Computed properties of TaAlCSi (R3m)

TaAlCSi was modelled from ZrTiCSi (R3m; itself made from ZrTiC2 by substitution) by replacing Ti by Al, then replacing Zr by Ta.

VASP relaxed the cell in PBE, with PBE PAW potentials (C, Al, Si, Ta_pv), a 520 eV cutoff, Gaussian smearing of 0.1 eV. A copy was also relaxed with the machine-learned potential PET-OMat-S.

Computing times, on virtual CPUs of a shared server
Method | k-points | One run
PBE (VASP) | 12×12×12 | 82 s on 1 CPU
MS2 (VASP) | 12×12×12 | 5 min on 1 CPU
PET-OMat-S | n/a | under 1 s on 1 CPU
One run is the wall time to compute the 4-atom cell from scratch, at fixed geometry with those k-points, plus any analysis of its bands, orbitals and charges, which differs between methods.

The density of states is a broadened average over interpolated bands, and can be 20% or more from the value at the Fermi level itself. The formation energy's elemental references include diamond-cubic C. The Fermi velocity is from interpolated bands, which at times puts it 10 to 20% too low.

The crystal is trigonal (R3m). Its primitive cell in extended XYZ format, in Å:
4
Lattice="-3.0524 0 0 1.5262 -2.6435 0 1.5262 0.8812 6.6035" pbc="T T T"
C 0 -1.762 1.764
Si 0 0 4.945
Al -1.526 -0.881 2.795
Ta 0 0 0.4

At 0 K, PET-OMat-S finds no imaginary vibration in a supercell of 16 atoms.

Property | PBE | PET-OMat-S
Formation energy (eV/atom) | −0.201 | −0.172
Volume per atom (Å³) | 13.32 | 13.41
Bulk modulus (GPa) | n/a | 160
Density of states at E_F (states/eV per atom) | 0.27 | n/a
Mean Fermi velocity (10⁵ m/s) | 6.3 | n/a

It has no band gap in PBE.